Relaxed structures: GeSi2N4

One point defect at a time was put into GeSi2N4: Si vacancy (site 1 of 2); Si-on-Ge antisite. The perfect cell has 28 atoms. Its lattice was held, and the atoms relaxed.

A neutral Si vacancy (site 1 of 2) in GeSi2N4 (Cc), 28-atom cell, spin-polarized, relaxed in PBE (VASP):
27
Lattice="0 3.771 -5.3902 -4.6963 3.8367 2.6945 4.6963 3.8367 2.6945" pbc="T T T"
Ge -0.688 5.164 -4.337
N 0.014 2.294 -2.6
N -0.101 4.941 -2.647
N 4.291 7.441 -2.59
Ge -4.101 6.192 -1.676
N -2.273 6.582 -1.595
Si 1.163 8.081 -1.368
Si -1.175 5.213 -1.338
N -2.029 3.693 -1.083
N 2.2 6.754 -1.078
N 0.221 8.499 0.047
N -0.233 5.612 0.074
N 0.36 2.653 0.171
Si 2.975 6.301 0.369
N 2.458 4.706 0.948
Ge 0.655 4.279 0.989
Ge -0.646 7.168 0.992
N -2.421 7.467 1.161
Si -3.478 6.138 1.394
N -2.664 4.577 1.537
N -0.014 4.08 2.725
N 0.059 7.143 2.708
Si -1.744 4.32 3.023
Si 1.743 7.19 3.038
N 2.204 5.654 3.643
Si -1.171 7.179 3.948
N -2.051 5.72 3.953

A neutral Si-on-Ge antisite in GeSi2N4 (Cc), 28-atom cell, relaxed in PBE (VASP):
28
Lattice="0 3.771 -5.3902 -4.6963 3.8367 2.6945 4.6963 3.8367 2.6945" pbc="T T T"
N -0.011 5.116 -2.726
N -0.032 2.243 -2.628
N 4.347 7.539 -2.542
Si 1.726 5.242 -2.361
Ge -4.086 6.21 -1.677
N -2.259 6.572 -1.694
Si -1.173 5.224 -1.391
Si 1.196 8.095 -1.356
Si 1.149 2.338 -1.335
N -2.06 3.69 -1.179
N 2.049 6.54 -1.174
N -2.05 9.425 -1.159
N 0.284 2.65 0.149
N -0.326 5.573 0.086
N 0.332 8.464 0.108
Si 2.933 6.212 0.344
Si -2.914 3.348 0.353
Si -0.617 1.43 1.004
Ge 0.604 4.266 0.998
N 2.426 4.661 0.988
Ge -0.62 7.155 1.005
N -2.464 7.525 1.006
N -2.623 4.659 1.534
N -0.006 4.214 2.759
N 0.041 7.057 2.766
Si -1.736 4.348 3.054
N 2.348 5.631 3.694
Si -1.157 7.189 4.053
